Relaxed structures: InN

Films of InN with (10-10) faces were cut to different thicknesses. Each has the bulk's composition, and bare surfaces. The in-plane lattice was held at the bulk's, and all atoms relaxed.

The (10-10) surface of InN (P63mc), 15.3 Å film, relaxed in PBEsol:
20
Lattice="3.5369 0 0 0 5.7141 0 0 0 26.2731" pbc="T T F"
N 1.768 3.528 6.489
In 1.768 5.545 6.787
In 0 2.881 7.432
N 0 0.73 7.526
N 0 3.558 9.551
In 0 5.712 9.618
N 1.768 0.717 10.593
In 1.768 2.886 10.562
In 1.768 0.017 12.644
N 1.768 3.568 12.621
In 0 2.874 13.629
N 0 0.711 13.652
In 0 0.029 15.711
N 0 3.574 15.68
N 1.768 0.7 16.722
In 1.768 2.855 16.655
N 1.768 3.587 18.747
In 1.768 0.024 18.841
In 0 2.688 19.486
N 0 0.671 19.784
